Computed properties of LuTaN2O (Ima2)

This crystal was modelled from LaTaN2O (Ima2) by replacing La by Lu.

Structure relaxed by PBEsol in the program VASP. Also run on that structure: the hybrid HSE06 (VASP). Relaxed separately: r2SCAN (VASP).

Computing times, on virtual CPUs of a shared Intel Xeon server
Method | k-points | One run
PBEsol (VASP) | 7×7×7 | 6.5 min on 1 CPU
r2SCAN (VASP) | 7×7×7 | 2.7 min on 6 CPUs
HSE06 (VASP) | 4×4×4 | 38 min on 16 CPUs
DD-r2SCANH (VASP) | 4×4×4 | 21 min on 16 CPUs
One run is the wall time to compute the 10-atom cell from scratch, at fixed geometry with those k-points, plus any analysis of its bands, orbitals and charges, which differs between methods. One run of DD-r2SCANH (VASP) leaves out the run for its permittivity.

A static permittivity above about 25 can be sensitive to the pseudopotential for Ta. Programs then differ by 10 to 40%, and two that agree can share an error.

The crystal is orthorhombic (Ima2). Its primitive cell in POSCAR format:
LuTaN2O
1.0
-3.8791 2.7557 2.8095
3.8791 -2.7557 2.8095
3.8791 2.7557 -2.8095
N O Lu Ta
4 2 2 2
Direct
0.9887 0.304 0.8247
0.4793 0.164 0.1753
0.9887 0.664 0.1847
0.4793 0.804 0.8153
0.37 0.2496 0.6204
0.6292 0.7496 0.3796
0.9477 0.2347 0.2131
0.0216 0.7347 0.7869
0.4975 0.4975 0
0.4975 0.9975 0.5

Lu has 4 N at 2.29 to 2.32 and 1 O at 2.25 Å; Ta has 4 N at 2.01 to 2.08 and 2 O at 2.07 Å.

Property | PBEsol | HSE06 | r2SCAN
Band gap (eV) | 1.04 | 1.96 | 1.40
Formation energy (eV/atom) | −1.996 | n/a | −2.157
Volume per atom (Å³) | 12.01 | n/a | 12.18
Mean static permittivity | 110.5 | n/a | n/a
Bulk modulus (GPa) | 230 | n/a | n/a
Harmonic-mean electron mass (m_e) | 0.461 | n/a | 0.462

In PBEsol the gap is indirect; the valence edge is mainly N p; the conduction edge is mainly Ta d.

At 0 K, PBEsol finds it unstable, with imaginary vibration in a supercell of 20 atoms (down to 47i cm⁻¹). The machine-learned potential MACE-MPA-0 relaxes the crystal into a higher symmetry, or very nearly so.